Relaxed structures: K2CuVS4

Films of K2CuVS4 with (100) faces were cut to different thicknesses. Each has the bulk's composition, and bare surfaces. The in-plane lattice was held at the bulk's, and all atoms relaxed.

K2CuVS4 (Fddd), relaxed in r2SCAN:
{"group": "Fddd", "origin": 2, "cell": {"a": 5.396, "b": 12.944, "c": 22.707}, "sites": [["Cu", "8b", 0.125, 0.125, 0.625], ["K", "16g", 0.125, 0.125, 0.304], ["S", "32h", 0.1062, 0.2776, 0.4297], ["V", "8a", 0.125, 0.125, 0.125]]}

K2CuVS4 (Fddd), relaxed in PBEsol:
{"group": "Fddd", "origin": 2, "cell": {"a": 5.34, "b": 12.748, "c": 22.389}, "sites": [["Cu", "8b", 0.125, 0.125, 0.625], ["K", "16g", 0.125, 0.125, 0.3041], ["S", "32h", 0.1083, 0.2763, 0.4304], ["V", "8a", 0.125, 0.125, 0.125]]}

The (100) surface of K2CuVS4 (Fddd), 4.0 Å film, spin-polarized, relaxed in r2SCAN:
24
Lattice="13.0687 -0.0069 0 -6.4045 11.2487 0 0 0 15.8488" pbc="T T F"
V -3.202 5.624 5.519
S 7.45 0.494 6.037
S -0.786 10.748 6.037
K 6.206 3.505 6.573
K 0.458 7.737 6.573
S 2.86 3.884 6.729
S 3.805 7.358 6.729
S 9.558 3.828 6.828
S -2.894 7.414 6.828
Cu 0 0 7.826
Cu 6.534 -0.003 7.924
K -0.199 3.611 7.924
V 3.332 5.621 7.924
K 6.863 7.631 7.924
Cu -3.202 5.624 8.023
S 11.373 0.641 9.021
S -4.708 10.6 9.021
S 5.067 5.141 9.12
S 1.597 6.101 9.12
K 3.685 2.07 9.276
K 2.979 9.172 9.276
S 7.43 0.53 9.812
S -0.766 10.712 9.812
V 0 0 10.33

The (100) surface of K2CuVS4 (Fddd), 4.0 Å film, spin-polarized, relaxed in PBEsol:
24
Lattice="12.882 -0.0001 0 -6.3073 11.0779 0 0 0 15.8488" pbc="T T F"
V -3.154 5.539 5.554
S 7.364 0.495 6.034
S -0.79 10.583 6.034
K 6.095 3.427 6.563
K 0.479 7.651 6.563
S 2.819 3.807 6.733
S 3.755 7.271 6.733
S 9.473 3.768 6.834
S -2.898 7.31 6.834
Cu 0 0 7.809
Cu 6.441 0 7.924
K -0.144 3.585 7.924
V 3.287 5.539 7.924
K 6.718 7.492 7.924
Cu -3.154 5.539 8.04
S 11.228 0.684 9.015
S -4.654 10.394 9.015
S 5.016 5.057 9.116
S 1.559 6.021 9.116
K 3.67 2.046 9.286
K 2.904 9.032 9.286
S 7.338 0.541 9.815
S -0.763 10.537 9.815
V 0 0 10.295

The (100) surface of K2CuVS4 (Fddd), 5.3 Å film, spin-polarized, relaxed in r2SCAN:
32
Lattice="13.0687 -0.0069 0 -6.4045 11.2487 0 0 0 17.1838" pbc="T T F"
V -3.202 5.624 5.157
S 9.818 3.827 6.315
S -3.154 7.415 6.315
S 2.742 3.967 6.63
S 3.922 7.275 6.63
Cu 0 0 6.906
K 6.673 2.955 7.176
K -0.009 8.287 7.176
S 7.625 0.008 7.461
S -0.961 11.234 7.461
Cu -3.202 5.624 7.7
V 3.332 5.621 7.796
S 11.366 0.636 8.038
S -4.702 10.606 8.038
K -0.147 3.697 8.065
K 6.811 7.545 8.065
K 3.479 1.924 9.119
S 5.035 4.978 9.146
S 1.629 6.264 9.146
K 3.185 9.318 9.119
V 0 0 9.387
Cu 6.534 -0.003 9.483
S -2.112 5.636 9.722
S 8.776 5.606 9.722
K 9.728 2.659 10.008
K -3.063 8.583 10.008
Cu 3.332 5.621 10.277
S 0.59 1.654 10.554
S 6.074 9.588 10.554
S 6.583 1.787 10.869
S 0.082 9.455 10.869
V 6.534 -0.003 12.027

The (100) surface of K2CuVS4 (Fddd), 5.3 Å film, spin-polarized, relaxed in PBEsol:
32
Lattice="12.882 -0.0001 0 -6.3073 11.0779 0 0 0 17.1838" pbc="T T F"
V -3.154 5.539 5.194
S 9.685 3.76 6.346
S -3.11 7.318 6.346
S 2.722 3.89 6.652
S 3.853 7.188 6.652
Cu 0 0 6.899
K 6.563 2.922 7.177
K 0.012 8.156 7.177
S 7.532 0.019 7.468
S -0.958 11.059 7.468
Cu -3.154 5.539 7.715
V 3.287 5.539 7.828
S 11.171 0.625 8.014
K -0.141 3.636 8.044
K 6.715 7.442 8.044
S -4.597 10.453 8.014
K 3.428 1.903 9.14
K 3.147 9.175 9.14
S 4.998 4.914 9.17
S 1.577 6.164 9.17
V 0 0 9.356
Cu 6.441 0 9.469
S 8.637 5.52 9.716
S -2.062 5.558 9.716
K 9.607 2.617 10.007
K -3.032 8.461 10.007
Cu 3.287 5.539 10.285
S 0.566 1.649 10.532
S 6.009 9.429 10.532
S 6.485 1.779 10.838
S 0.09 9.299 10.838
V 6.441 0 11.99

The (100) surface of K2CuVS4 (Fddd), 6.7 Å film, spin-polarized, relaxed in r2SCAN:
40
Lattice="13.0687 -0.0069 0 -6.4045 11.2487 0 0 0 18.5188" pbc="T T F"
S 7.58 0.083 6.244
S -0.915 11.159 6.244
S 2.714 3.942 6.492
V -3.202 5.624 6.537
S 3.95 7.3 6.492
K 6.28 2.994 6.617
K 0.384 8.247 6.617
Cu 0 0 6.745
V 3.332 5.621 7.627
S 9.442 3.888 7.725
S -2.778 7.354 7.725
S 11.35 0.492 7.929
S -4.686 10.749 7.929
K -0.175 3.766 8.125
K 6.839 7.476 8.125
Cu 6.534 -0.003 8.267
S 4.999 4.975 8.926
S 1.665 6.267 8.926
V 0 0 9.259
K 3.479 1.981 9.259
Cu -3.202 5.624 9.259
K 3.185 9.261 9.259
S 6.829 1.76 9.593
S -0.165 9.482 9.593
Cu 3.332 5.621 10.252
K 9.919 2.066 10.394
K -3.255 9.176 10.394
S 0.448 1.733 10.59
S 6.216 9.509 10.59
S -1.498 5.107 10.794
S 8.162 6.135 10.794
V 6.534 -0.003 10.892
Cu 0 0 11.774
K 5.78 3.872 11.902
K 0.884 7.369 11.902
S 4.775 0.322 12.026
V -3.202 5.624 11.982
S 1.889 10.92 12.026
S 2.725 4.766 12.274
S 3.939 6.476 12.274

The (100) surface of K2CuVS4 (Fddd), 6.7 Å film, spin-polarized, relaxed in PBEsol (doubtful):
40
Lattice="12.882 -0.0001 0 -6.3073 11.0779 0 0 0 18.5188" pbc="T T F"
S 7.494 0.086 6.273
S -0.92 10.992 6.273
S 2.666 3.867 6.504
S 3.908 7.211 6.504
K 6.131 2.925 6.606
V -3.154 5.539 6.59
K 0.444 8.152 6.606
Cu 0 0 6.777
V 3.287 5.539 7.645
S 9.327 3.815 7.758
S -2.752 7.263 7.758
S 11.168 0.498 7.949
S -4.593 10.58 7.949
K -0.138 3.73 8.099
K 6.713 7.347 8.099
Cu 6.441 0 8.284
S 4.952 4.885 8.932
S 1.623 6.192 8.932
V 0 0 9.259
K 3.46 1.97 9.259
Cu -3.154 5.539 9.259
K 3.115 9.108 9.259
S 6.729 1.765 9.587
S -0.154 9.313 9.587
Cu 3.287 5.539 10.235
K 9.744 2.023 10.42
K -3.17 9.055 10.42
S 0.447 1.728 10.57
S 6.128 9.35 10.57
S -1.466 5.004 10.761
S 8.041 6.074 10.761
V 6.441 0 10.874
Cu 0 0 11.742
K 5.645 3.779 11.913
V -3.154 5.539 11.929
K 0.93 7.298 11.913
S 4.686 0.319 12.014
S 1.888 10.759 12.014
S 2.675 4.677 12.246
S 3.899 6.401 12.246
